Relaxed structures: InGaAlSb3

One point defect at a time was put into InGaAlSb3: Ga vacancy; Ga-on-In antisite; Sb vacancy (next to 1 Al, 1 Ga and 2 In). The perfect cell has 36 atoms. Its lattice was held, and the atoms relaxed.

A neutral Ga vacancy in InGaAlSb3 (Cm), 36-atom cell, relaxed in r2SCAN:
35
Lattice="3.1424 6.6661 6.6591 3.1424 -6.6661 6.6591 12.5815 0 0.0021" pbc="T T T"
Sb 1.161 0 1.937
In 3.063 -2.103 2.233
Sb 7.757 0 2.203
In 3.063 2.103 2.233
Al 12.621 0 4.392
Al 6.231 -4.473 4.486
Al 12.626 -4.448 4.508
Sb 4.768 -2.205 4.529
Sb 11.085 -2.222 4.547
Al 6.297 0 4.455
Sb 4.768 2.205 4.529
Sb 11.085 2.222 4.547
Al 12.626 4.448 4.508
Al 6.231 4.473 4.486
Sb 7.903 -4.452 6.592
Sb 14.369 -4.544 6.565
Ga 3.14 -2.24 6.643
Ga 9.432 -2.235 6.644
Sb 7.947 0 6.576
Sb 14.226 0 6.561
Ga 3.14 2.24 6.643
Ga 9.432 2.235 6.644
Sb 7.903 4.452 6.592
Sb 14.369 4.544 6.565
In 12.65 -4.443 8.83
In 12.65 4.443 8.83
Sb 4.586 -2.222 8.876
Sb 10.866 -2.218 8.885
In 6.345 0 8.93
In 12.6 0 8.886
Sb 4.586 2.222 8.876
Sb 10.866 2.218 8.885
Sb 14.238 0 11.213
Sb 7.797 0 11.346
Ga 12.57 0 13.292

A neutral Ga vacancy in InGaAlSb3 (Cm), 36-atom cell, relaxed in PBEsol:
35
Lattice="3.1232 6.641 6.6349 3.1232 -6.641 6.6349 12.5062 0 0.0014" pbc="T T T"
Sb 1.105 0 1.802
In 3.036 -2.072 2.224
Sb 7.717 0 2.2
In 3.036 2.072 2.224
Al 12.558 0 4.317
Al 12.574 -4.425 4.529
Sb 4.722 -2.207 4.514
Sb 11.024 -2.216 4.514
Al 6.248 0 4.456
Sb 4.722 2.207 4.514
Sb 11.024 2.216 4.514
Al 12.574 4.425 4.529
Sb 14.143 0 6.505
Sb 14.346 -4.649 6.555
Sb 7.851 -4.431 6.562
Ga 15.59 -2.268 6.633
Ga 9.378 -2.221 6.615
Sb 7.889 0 6.576
Ga 9.378 2.221 6.615
Ga 15.59 2.268 6.633
Sb 7.851 4.431 6.562
Sb 14.346 4.649 6.555
In 12.586 -4.418 8.776
Sb 4.556 -2.209 8.846
Sb 10.806 -2.216 8.847
In 12.53 0 8.836
Sb 4.556 2.209 8.846
Sb 10.806 2.216 8.847
In 12.586 4.418 8.776
In 6.335 0 8.957
Al 9.303 -2.158 11.096
Al 9.303 2.158 11.096
Sb 14.159 0 11.158
Sb 7.702 0 11.428
Ga 12.493 0 13.249

A neutral Ga-on-In antisite in InGaAlSb3 (Cm), 36-atom cell, relaxed in r2SCAN:
36
Lattice="3.1424 6.6661 6.6591 3.1424 -6.6661 6.6591 12.5815 0 0.0021" pbc="T T T"
In 9.443 -2.221 2.222
Sb 1.431 0 2.186
Sb 7.722 0 2.236
In 9.443 2.221 2.222
Al 12.605 -4.449 4.466
Sb 4.778 -2.22 4.536
Sb 11.068 -2.224 4.545
Al 6.285 0 4.496
Al 12.575 0 4.451
Sb 4.778 2.22 4.536
Sb 11.068 2.224 4.545
Al 12.605 4.449 4.466
Sb 7.917 -4.457 6.554
Sb 14.245 -4.429 6.587
Ga 9.405 -2.218 6.644
Sb 14.228 0 6.565
Ga 9.405 2.218 6.644
Sb 14.245 4.429 6.587
Sb 7.917 4.457 6.554
Ga 3.173 -2.202 6.656
Sb 7.862 0 6.672
Ga 3.173 2.202 6.656
In 6.29 -4.428 8.874
Sb 10.862 -2.226 8.868
Sb 4.654 -2.13 8.879
Ga 6.277 0 8.873
In 12.585 0 8.879
Sb 4.654 2.13 8.879
Sb 10.862 2.226 8.868
In 6.29 4.428 8.874
Al 9.399 -2.206 11.1
Sb 7.838 0 11.083
Al 9.399 2.206 11.1
Sb 14.224 0 11.211
Ga 6.285 0 13.257
Ga 12.577 0 13.306

A neutral Ga-on-In antisite in InGaAlSb3 (Cm), 36-atom cell, relaxed in PBEsol:
36
Lattice="3.1232 6.641 6.6349 3.1232 -6.641 6.6349 12.5062 0 0.0014" pbc="T T T"
In 9.388 -2.213 2.214
Sb 1.425 0 2.176
Sb 7.68 0 2.225
In 9.388 2.213 2.214
Al 12.529 -4.431 4.448
Al 12.499 0 4.432
Al 12.529 4.431 4.448
Sb 4.746 -2.212 4.52
Sb 10.999 -2.216 4.528
Al 6.249 0 4.479
Sb 4.746 2.212 4.52
Sb 10.999 2.216 4.528
Sb 7.87 -4.44 6.534
Sb 14.142 0 6.543
Sb 7.87 4.44 6.534
Sb 14.16 -4.413 6.565
Ga 3.152 -2.194 6.633
Ga 9.347 -2.209 6.619
Ga 3.152 2.194 6.633
Ga 9.347 2.209 6.619
Sb 14.16 4.413 6.565
Sb 7.816 0 6.651
In 6.253 -4.412 8.842
Sb 10.8 -2.218 8.833
Sb 4.628 -2.122 8.845
Ga 6.241 0 8.84
In 12.51 0 8.847
Sb 4.628 2.122 8.845
Sb 10.8 2.218 8.833
In 6.253 4.412 8.842
Sb 7.788 0 11.041
Al 9.342 -2.196 11.06
Al 9.342 2.196 11.06
Sb 14.135 0 11.169
Ga 6.245 0 13.208
Ga 12.5 0 13.258

A neutral Sb vacancy (next to 1 Al, 1 Ga and 2 In) in InGaAlSb3 (Cm), 36-atom cell, relaxed in r2SCAN:
35
Lattice="3.1424 6.6661 6.6591 3.1424 -6.6661 6.6591 12.5815 0 0.0021" pbc="T T T"
Sb 1.394 0 2.199
In 3.155 -2.178 2.26
In 9.188 -1.594 2.269
In 9.188 1.594 2.269
In 3.155 2.178 2.26
Al 12.586 -4.385 4.473
Sb 11.032 -2.182 4.473
Al 6.419 0 4.472
Al 12.588 0 4.507
Sb 11.032 2.182 4.473
Al 12.586 4.385 4.473
Sb 4.828 -2.187 4.559
Sb 4.828 2.187 4.559
Sb 7.933 -4.384 6.589
Sb 8.036 0 6.605
Sb 14.26 0 6.596
Sb 7.933 4.384 6.589
Sb 14.146 -4.476 6.656
Ga 15.708 -2.257 6.683
Ga 9.555 -2.221 6.673
Ga 9.555 2.221 6.673
Ga 15.708 2.257 6.683
Sb 14.146 4.476 6.656
Sb 10.984 -2.423 8.897
Sb 4.608 -2.234 8.889
In 6.31 0 8.869
In 12.538 0 8.853
Sb 4.608 2.234 8.889
Sb 10.984 2.423 8.897
Al 9.45 -2.238 11.076
Al 9.45 2.238 11.076
Sb 7.959 0 11.179
Sb 14.279 0 11.15
Ga 12.341 0 12.895
Ga 6.249 0 13.233

A neutral Sb vacancy (next to 1 Al, 1 Ga and 2 In) in InGaAlSb3 (Cm), 36-atom cell, relaxed in PBEsol:
35
Lattice="3.1232 6.641 6.6349 3.1232 -6.641 6.6349 12.5062 0 0.0014" pbc="T T T"
Sb 1.383 0 2.183
In 3.145 -2.167 2.262
In 9.092 -1.579 2.272
In 9.092 1.579 2.272
In 3.145 2.167 2.262
Sb 10.949 -2.171 4.444
Al 6.468 0 4.354
Sb 10.949 2.171 4.444
Al 12.508 -4.364 4.457
Sb 4.82 -2.157 4.543
Al 12.508 0 4.484
Sb 4.82 2.157 4.543
Al 12.508 4.364 4.457
Sb 7.886 -4.36 6.573
Sb 7.985 0 6.565
Sb 14.176 0 6.572
Sb 7.886 4.36 6.573
Sb 14.042 -4.455 6.652
Ga 9.499 -2.206 6.653
Ga 15.619 -2.247 6.656
Ga 9.499 2.206 6.653
Ga 15.619 2.247 6.656
Sb 14.042 4.455 6.652
In 6.271 0 8.82
In 12.472 0 8.829
Sb 10.925 -2.411 8.869
Sb 4.586 -2.229 8.857
Sb 4.586 2.229 8.857
Sb 10.925 2.411 8.869
Al 9.388 -2.229 11.039
Al 9.388 2.229 11.039
Sb 7.896 0 11.134
Sb 14.197 0 11.116
Ga 12.279 0 12.882
Ga 18.697 0 13.182
